Relaxed structures: Mo3Al2C

In Mo3Al2C, one Al atom in 8 was replaced by In or Hg. All runs used one cell of 24 atoms, in which the atoms and the lattice relaxed.

In substituting for Al in Mo3Al2C (P4132), 1 in 8, relaxed in r2SCAN:
{"group": "R3", "cell": {"a": 9.735, "c": 11.955}, "sites": [["Al", "3a", 0, 0, 0.6794], ["Al", "9b", 0.0393, 0.5888, 0.7727], ["Al", "9b", 0.1197, 0.7407, 0.3093], ["C", "3a", 0, 0, 0.3768], ["C", "9b", 0.0046, 0.2501, 0.8834], ["In", "3a", 0, 0, 0.0608], ["Mo", "9b", 0.0181, 0.4289, 0.3776], ["Mo", "9b", 0.0544, 0.1911, 0.4911], ["Mo", "9b", 0.1661, 0.6774, 0.5307], ["Mo", "9b", 0.1952, 0.0603, 0.2629]]}

In substituting for Al in Mo3Al2C (P4132), 1 in 8, relaxed in PBEsol:
{"group": "R3", "cell": {"a": 9.687, "c": 11.897}, "sites": [["Al", "3a", 0, 0, 0.6797], ["Al", "9b", 0.0391, 0.5876, 0.7725], ["Al", "9b", 0.1199, 0.7416, 0.3095], ["C", "3a", 0, 0, 0.3766], ["C", "9b", 0.0041, 0.2505, 0.8827], ["In", "3a", 0, 0, 0.0608], ["Mo", "9b", 0.0171, 0.4278, 0.3774], ["Mo", "9b", 0.0557, 0.1916, 0.4906], ["Mo", "9b", 0.1653, 0.676, 0.5316], ["Mo", "9b", 0.1953, 0.0613, 0.2634]]}

In substituting for Al in Mo3Al2C (P4132), 1 in 8, relaxed in r2SCAN+SOC:
{"group": "R3", "cell": {"a": 9.735, "c": 11.951}, "sites": [["Al", "3a", 0, 0, 0.6794], ["Al", "9b", 0.0394, 0.5888, 0.7725], ["Al", "9b", 0.1198, 0.7406, 0.3092], ["C", "3a", 0, 0, 0.377], ["C", "9b", 0.0047, 0.2497, 0.8836], ["In", "3a", 0, 0, 0.0607], ["Mo", "9b", 0.0179, 0.4292, 0.3777], ["Mo", "9b", 0.0528, 0.191, 0.4916], ["Mo", "9b", 0.1662, 0.6774, 0.5306], ["Mo", "9b", 0.1949, 0.0585, 0.2624]]}

In substituting for Al in Mo3Al2C (P4132), 1 in 8, relaxed in HSE06:
{"group": "R3", "cell": {"a": 9.68, "c": 11.895}, "sites": [["Al", "3a", 0, 0, 0.6794], ["Al", "9b", 0.0387, 0.5874, 0.7724], ["Al", "9b", 0.1193, 0.7409, 0.3093], ["C", "3a", 0, 0, 0.3776], ["C", "9b", 0.0049, 0.2498, 0.8839], ["In", "3a", 0, 0, 0.0595], ["Mo", "9b", 0.0178, 0.4292, 0.3782], ["Mo", "9b", 0.0539, 0.1912, 0.4922], ["Mo", "9b", 0.1669, 0.6782, 0.5293], ["Mo", "9b", 0.1945, 0.0585, 0.2625]]}

Hg substituting for Al in Mo3Al2C (P4132), 1 in 8, relaxed in r2SCAN:
{"group": "R3", "cell": {"a": 9.723, "c": 11.959}, "sites": [["Al", "3a", 0, 0, 0.679], ["Al", "9b", 0.0454, 0.5914, 0.7721], ["Al", "9b", 0.1181, 0.7395, 0.3087], ["C", "3a", 0, 0, 0.3772], ["C", "9b", 0.0044, 0.2505, 0.8826], ["Hg", "3a", 0, 0, 0.0622], ["Mo", "9b", 0.0195, 0.4283, 0.3765], ["Mo", "9b", 0.0541, 0.1908, 0.4907], ["Mo", "9b", 0.1666, 0.677, 0.5312], ["Mo", "9b", 0.1968, 0.062, 0.2653]]}

Hg substituting for Al in Mo3Al2C (P4132), 1 in 8, relaxed in PBEsol:
{"group": "R3", "cell": {"a": 9.676, "c": 11.897}, "sites": [["Al", "3a", 0, 0, 0.6795], ["Al", "9b", 0.0448, 0.5901, 0.7718], ["Al", "9b", 0.1185, 0.7405, 0.309], ["C", "3a", 0, 0, 0.377], ["C", "9b", 0.0039, 0.2507, 0.8822], ["Hg", "3a", 0, 0, 0.0619], ["Mo", "9b", 0.0185, 0.4276, 0.3765], ["Mo", "9b", 0.0547, 0.1913, 0.4903], ["Mo", "9b", 0.1658, 0.6758, 0.5322], ["Mo", "9b", 0.1966, 0.0622, 0.2652]]}

Hg substituting for Al in Mo3Al2C (P4132), 1 in 8, relaxed in r2SCAN+SOC:
{"group": "R3", "cell": {"a": 9.722, "c": 11.952}, "sites": [["Al", "3a", 0, 0, 0.6791], ["Al", "9b", 0.0459, 0.5916, 0.7719], ["Al", "9b", 0.1181, 0.7395, 0.3087], ["C", "3a", 0, 0, 0.3774], ["C", "9b", 0.0045, 0.2503, 0.8827], ["Hg", "3a", 0, 0, 0.0624], ["Mo", "9b", 0.0194, 0.4286, 0.3765], ["Mo", "9b", 0.053, 0.1906, 0.4909], ["Mo", "9b", 0.1667, 0.677, 0.5313], ["Mo", "9b", 0.1965, 0.0611, 0.2651]]}

Hg substituting for Al in Mo3Al2C (P4132), 1 in 8, relaxed in HSE06:
{"group": "R3", "cell": {"a": 9.669, "c": 11.906}, "sites": [["Al", "3a", 0, 0, 0.6791], ["Al", "9b", 0.0451, 0.5905, 0.7722], ["Al", "9b", 0.1172, 0.7393, 0.3089], ["C", "3a", 0, 0, 0.3782], ["C", "9b", 0.0047, 0.2504, 0.8823], ["Hg", "3a", 0, 0, 0.0616], ["Mo", "9b", 0.0199, 0.4282, 0.3761], ["Mo", "9b", 0.0536, 0.1905, 0.4918], ["Mo", "9b", 0.1673, 0.6772, 0.53], ["Mo", "9b", 0.1963, 0.0611, 0.2657]]}
